Relaxed structures: Hf4TiV2N7

The amount of Nb in Hf4TiV2N7 was varied, by putting it in place of one Hf atom (site 4 of 4) in cells of 42 and 14 atoms. In each cell the atoms and the lattice relaxed.

Hf4TiV2N7 (R3m), not the ground state, relaxed in HSE06 (doubtful):
{"group": "R3m", "cell": {"a": 3.122, "c": 51.908}, "sites": [["Hf", "3a", 0, 0, 0.2886], ["Hf", "3a", 0, 0, 0.4276], ["Hf", "3a", 0, 0, 0.572], ["Hf", "3a", 0, 0, 0.8526], ["N", "3a", 0, 0, 0.0701], ["N", "3a", 0, 0, 0.2118], ["N", "3a", 0, 0, 0.359], ["N", "3a", 0, 0, 0.4961], ["N", "3a", 0, 0, 0.6474], ["N", "3a", 0, 0, 0.7845], ["N", "3a", 0, 0, 0.9308], ["Ti", "3a", 0, 0, 0.0061], ["V", "3a", 0, 0, 0.1409], ["V", "3a", 0, 0, 0.7125]]}

Nb substituting for Hf (site 4 of 4) in Hf4TiV2N7 (R3m), 8.33% Nb, spin-polarized, relaxed in PBEsol (doubtful):
42
Lattice="0.0005 -5.3598 -0.0002 -4.6424 2.6803 0.0004 1.5485 -0.894 -17.3447" pbc="T T T"
N -1.541 -4.457 -16.348
N -3.1 -1.797 -16.347
N 0.001 -1.787 -16.346
Hf -1.548 -2.676 -15.058
Hf -0.004 -0.001 -15.058
Nb -3.088 -0.003 -14.965
N -0.034 -3.593 -13.717
N -3.095 -3.533 -13.717
N -1.513 -0.913 -13.709
Hf -3.095 -1.782 -12.412
Hf 0.004 -1.789 -12.414
Hf -1.551 0.892 -12.412
N 0.002 -5.359 -11.052
N -1.547 -2.681 -11.052
N -3.095 0 -11.074
Hf 0.006 -3.571 -9.717
Hf -1.551 -0.891 -9.719
Hf -3.094 1.781 -9.717
N -3.09 -1.782 -8.453
N -0.004 -1.784 -8.451
N -1.549 0.887 -8.453
V 0.01 -5.352 -7.351
V -1.549 -2.692 -7.35
V -3.106 0.007 -7.28
N -3.098 -3.564 -6.164
N -0.009 -3.575 -6.165
N -1.538 -0.898 -6.169
Hf -1.539 -4.461 -4.902
Hf -3.095 -1.796 -4.902
Hf -0.01 -1.781 -4.895
N -3.095 0.001 -3.663
N 0.002 -5.355 -3.606
N -1.551 -2.683 -3.606
V 0.154 -3.494 -2.401
V -1.703 -0.803 -2.42
V -3.087 1.614 -2.4
N -1.488 -4.436 -1.359
N -3.092 -1.853 -1.359
N -0.053 -1.756 -1.369
Ti -1.524 -2.667 -0.227
Ti -3.108 0.008 -0.212
Ti 0 -0.026 -0.227

Nb substituting for Hf (site 4 of 4) in Hf4TiV2N7 (R3m), 25% Nb, not the ground state, relaxed in PBEsol (doubtful):
14
Lattice="-3.0752 0 0 1.5376 -2.6632 0 1.5376 0.8877 17.3532" pbc="T T T"
N -1.538 -0.888 0.996
Nb 0 -1.775 2.311
N 0 0 3.617
Hf -1.538 -0.888 4.908
N 0 -1.775 6.266
Hf 0 0 7.613
N 1.538 -0.888 8.893
V 0 -1.775 10.022
N 0 0 11.183
Hf 1.538 -0.888 12.464
N 0 -1.775 13.754
V 0 0 14.913
N 1.538 -0.888 16.033
Ti 0 -1.775 17.176

Nb substituting for Hf (site 4 of 4) in Hf4TiV2N7 (R3m), 25% Nb, not the ground state, relaxed in HSE06 (doubtful):
14
Lattice="-3.0888 0 0 1.5444 -2.675 0 1.5444 0.8917 17.3494" pbc="T T T"
N -1.544 -0.892 0.992
Nb 0 -1.783 2.323
N 0 0 3.63
Hf -1.544 -0.892 4.892
N 0 -1.783 6.266
Hf 0 0 7.629
N 1.544 -0.892 8.871
V 0 -1.783 10.014
N 0 0 11.199
Hf 1.544 -0.892 12.46
N 0 -1.783 13.726
V 0 0 14.929
N 1.544 -0.892 16.053
Ti 0 -1.783 17.137
